Relaxed structures: Hf3Ge2

In Hf3Ge2, one Ge atom in 12 was replaced by Mn or Au. All runs used one cell of 30 atoms, in which the atoms and the lattice relaxed.

Mn substituting for Ge in Hf3Ge2 (P4/mbm), 1 in 12, spin-polarized, relaxed in r2SCAN:
{"group": "Amm2", "cell": {"a": 11.053, "b": 10.105, "c": 10.091}, "sites": [["Ge", "2a", 0, 0, 0.1263], ["Ge", "4c", 0.3307, 0, 0.8691], ["Ge", "4c", 0.334, 0, 0.1308], ["Ge", "4d", 0, 0.13, 0.4982], ["Ge", "8f", 0.334, 0.1301, 0.5004], ["Hf", "2b", 0.5, 0, 0.3305], ["Hf", "2b", 0.5, 0, 0.6707], ["Hf", "4c", 0.1639, 0, 0.6696], ["Hf", "4c", 0.1669, 0, 0.329], ["Hf", "4d", 0, 0.2472, 0.7501], ["Hf", "4e", 0.5, 0.1696, 0.9998], ["Hf", "8f", 0.1678, 0.1718, 0.0008], ["Hf", "8f", 0.3359, 0.2494, 0.2497], ["Mn", "2a", 0, 0, 0.8755]]}

Mn substituting for Ge in Hf3Ge2 (P4/mbm), 1 in 12, spin-polarized, relaxed in PBEsol:
{"group": "Amm2", "cell": {"a": 10.991, "b": 9.98, "c": 10.007}, "sites": [["Ge", "2a", 0, 0, 0.1279], ["Ge", "4c", 0.3342, 0, 0.13], ["Ge", "4c", 0.3357, 0, 0.8691], ["Ge", "4d", 0, 0.1291, 0.4977], ["Ge", "8f", 0.3316, 0.1301, 0.5007], ["Hf", "2b", 0.5, 0, 0.3308], ["Hf", "2b", 0.5, 0, 0.6682], ["Hf", "4c", 0.1616, 0, 0.6781], ["Hf", "4c", 0.1671, 0, 0.3278], ["Hf", "4d", 0, 0.2429, 0.7509], ["Hf", "4e", 0.5, 0.1721, 0.0001], ["Hf", "8f", 0.1653, 0.1672, 0.997], ["Hf", "8f", 0.3354, 0.2492, 0.2496], ["Mn", "2a", 0, 0, 0.8769]]}

Au substituting for Ge in Hf3Ge2 (P4/mbm), 1 in 12, relaxed in r2SCAN:
{"group": "Amm2", "cell": {"a": 11.086, "b": 10.125, "c": 10.102}, "sites": [["Au", "2a", 0, 0, 0.8686], ["Ge", "2a", 0, 0, 0.1295], ["Ge", "4c", 0.3302, 0, 0.8695], ["Ge", "4c", 0.3336, 0, 0.1304], ["Ge", "4d", 0, 0.1306, 0.5001], ["Ge", "8f", 0.3355, 0.1303, 0.4996], ["Hf", "2b", 0.5, 0, 0.3294], ["Hf", "2b", 0.5, 0, 0.6718], ["Hf", "4c", 0.1672, 0, 0.3288], ["Hf", "4c", 0.1678, 0, 0.6655], ["Hf", "4d", 0, 0.2482, 0.2504], ["Hf", "4e", 0.5, 0.1686, 0.9999], ["Hf", "8f", 0.1684, 0.1738, 0.0039], ["Hf", "8f", 0.3358, 0.2498, 0.2495]]}

Au substituting for Ge in Hf3Ge2 (P4/mbm), 1 in 12, relaxed in PBEsol:
{"group": "Amm2", "cell": {"a": 10.97, "b": 10.065, "c": 10.044}, "sites": [["Au", "2a", 0, 0, 0.8693], ["Ge", "2a", 0, 0, 0.129], ["Ge", "4c", 0.3303, 0, 0.8701], ["Ge", "4c", 0.3335, 0, 0.1299], ["Ge", "4d", 0, 0.13, 0.4999], ["Ge", "8f", 0.3357, 0.1297, 0.4994], ["Hf", "2b", 0.5, 0, 0.3283], ["Hf", "2b", 0.5, 0, 0.6725], ["Hf", "4c", 0.1671, 0, 0.3282], ["Hf", "4c", 0.1682, 0, 0.6661], ["Hf", "4d", 0, 0.2484, 0.2504], ["Hf", "4e", 0.5, 0.1692, 0.9999], ["Hf", "8f", 0.1685, 0.1744, 0.004], ["Hf", "8f", 0.3354, 0.2499, 0.2494]]}
